Relaxed structures: Ta6S

In Ta6S, every S atom was replaced by O or Te. Each began in the structure of Ta6S, and the atoms and the lattice relaxed within its symmetry.

Ta6S (P-1), relaxed in r2SCAN:
{"group": "P-1", "cell": {"a": 5.246, "b": 7.548, "c": 7.548, "alpha": 113.91, "beta": 109.04, "gamma": 98.34}, "sites": [["S", "2i", 0.0733, 0.585, 0.3], ["Ta", "1a", 0, 0, 0], ["Ta", "1d", 0.5, 0, 0], ["Ta", "2i", 0.0022, 0.2949, 0.3708], ["Ta", "2i", 0.1496, 0.1501, 0.721], ["Ta", "2i", 0.2284, 0.6911, 0.0641], ["Ta", "2i", 0.4409, 0.4091, 0.2263], ["Ta", "2i", 0.472, 0.1362, 0.4248]]}

Ta6S (P-1), relaxed in PBEsol:
{"group": "P-1", "cell": {"a": 5.213, "b": 7.493, "c": 7.495, "alpha": 113.83, "beta": 109.0, "gamma": 98.4}, "sites": [["S", "2i", 0.0749, 0.5843, 0.3003], ["Ta", "1a", 0, 0, 0], ["Ta", "1d", 0.5, 0, 0], ["Ta", "2i", 0.0021, 0.2948, 0.3712], ["Ta", "2i", 0.149, 0.151, 0.7208], ["Ta", "2i", 0.2291, 0.6901, 0.064], ["Ta", "2i", 0.4431, 0.4104, 0.2268], ["Ta", "2i", 0.4727, 0.1363, 0.4252]]}

Ta6S (P-1), relaxed in HSE06:
{"group": "P-1", "cell": {"a": 5.267, "b": 7.527, "c": 7.54, "alpha": 114.01, "beta": 97.88, "gamma": 109.3}, "sites": [["S", "2i", 0.081, 0.3035, 0.5864], ["Ta", "1a", 0, 0, 0], ["Ta", "1d", 0.5, 0, 0], ["Ta", "2i", 0.0019, 0.6296, 0.706], ["Ta", "2i", 0.1507, 0.7235, 0.1519], ["Ta", "2i", 0.2259, 0.0621, 0.6896], ["Ta", "2i", 0.438, 0.2288, 0.4081], ["Ta", "2i", 0.4674, 0.4233, 0.1352]]}

Ta6S (P-1), relaxed in HISS:
{"group": "P-1", "cell": {"a": 5.27, "b": 7.509, "c": 7.527, "alpha": 114.09, "beta": 97.73, "gamma": 109.39}, "sites": [["S", "2i", 0.0829, 0.3045, 0.5868], ["Ta", "1a", 0, 0, 0], ["Ta", "1d", 0.5, 0, 0], ["Ta", "2i", 0.0037, 0.6298, 0.7064], ["Ta", "2i", 0.1514, 0.7249, 0.1523], ["Ta", "2i", 0.2241, 0.0615, 0.6893], ["Ta", "2i", 0.4366, 0.2297, 0.4075], ["Ta", "2i", 0.4657, 0.4226, 0.1351]]}

Ta6O (C2/m), relaxed in r2SCAN:
{"group": "C2/m", "cell": {"a": 9.411, "b": 11.277, "c": 5.116, "beta": 122.45}, "sites": [["O", "4h", 0, 0.3724, 0.5], ["Ta", "2a", 0, 0, 0], ["Ta", "2c", 0, 0, 0.5], ["Ta", "4i", 0.163, 0.5, 0.405], ["Ta", "8j", 0.0866, 0.221, 0.3343], ["Ta", "8j", 0.2218, 0.3713, 0.9733]]}

Ta6O (C2/m), relaxed in PBEsol:
{"group": "C2/m", "cell": {"a": 9.345, "b": 11.205, "c": 5.093, "beta": 122.51}, "sites": [["O", "4h", 0, 0.3723, 0.5], ["Ta", "2a", 0, 0, 0], ["Ta", "2c", 0, 0, 0.5], ["Ta", "4i", 0.1606, 0.5, 0.4025], ["Ta", "8j", 0.0867, 0.221, 0.3343], ["Ta", "8j", 0.2216, 0.3714, 0.9734]]}

Ta6O (C2/m), relaxed in HSE06:
{"group": "C2/m", "cell": {"a": 9.398, "b": 11.295, "c": 5.118, "beta": 122.47}, "sites": [["O", "4h", 0, 0.3715, 0.5], ["Ta", "2a", 0, 0, 0], ["Ta", "2c", 0, 0, 0.5], ["Ta", "4i", 0.1637, 0.5, 0.4071], ["Ta", "8j", 0.0862, 0.2201, 0.3345], ["Ta", "8j", 0.2213, 0.3713, 0.9725]]}

Ta6O (C2/m), relaxed in HISS:
{"group": "C2/m", "cell": {"a": 9.382, "b": 11.28, "c": 5.114, "beta": 122.53}, "sites": [["O", "4h", 0, 0.372, 0.5], ["Ta", "2a", 0, 0, 0], ["Ta", "2c", 0, 0, 0.5], ["Ta", "4i", 0.164, 0.5, 0.4085], ["Ta", "8j", 0.0859, 0.2198, 0.3347], ["Ta", "8j", 0.2216, 0.3713, 0.9728]]}

Ta6Te (C2/c), relaxed in PBEsol:
{"group": "C2/c", "cell": {"a": 7.611, "b": 14.384, "c": 5.22, "beta": 109.39}, "sites": [["Ta", "4a", 0, 0, 0], ["Ta", "4e", 0, 0.1836, 0.75], ["Ta", "8f", 0.1478, 0.4398, 0.06], ["Ta", "8f", 0.2194, 0.1314, 0.3487], ["Te", "4e", 0, 0.2859, 0.25]]}

Ta6Te (C2/c), relaxed in HSE06:
{"group": "C2/c", "cell": {"a": 7.699, "b": 14.345, "c": 5.27, "beta": 110.03}, "sites": [["Ta", "4a", 0, 0, 0], ["Ta", "4e", 0, 0.1862, 0.75], ["Ta", "8f", 0.1494, 0.4396, 0.0587], ["Ta", "8f", 0.2182, 0.132, 0.3498], ["Te", "4e", 0, 0.2868, 0.25]]}

Ta6Te (C2/c), relaxed in HISS:
{"group": "C2/c", "cell": {"a": 7.697, "b": 14.265, "c": 5.265, "beta": 110.22}, "sites": [["Ta", "4a", 0, 0, 0], ["Ta", "4e", 0, 0.1881, 0.25], ["Ta", "8f", 0.1503, 0.4396, 0.5583], ["Ta", "8f", 0.218, 0.1328, 0.8504], ["Te", "4e", 0, 0.2874, 0.75]]}
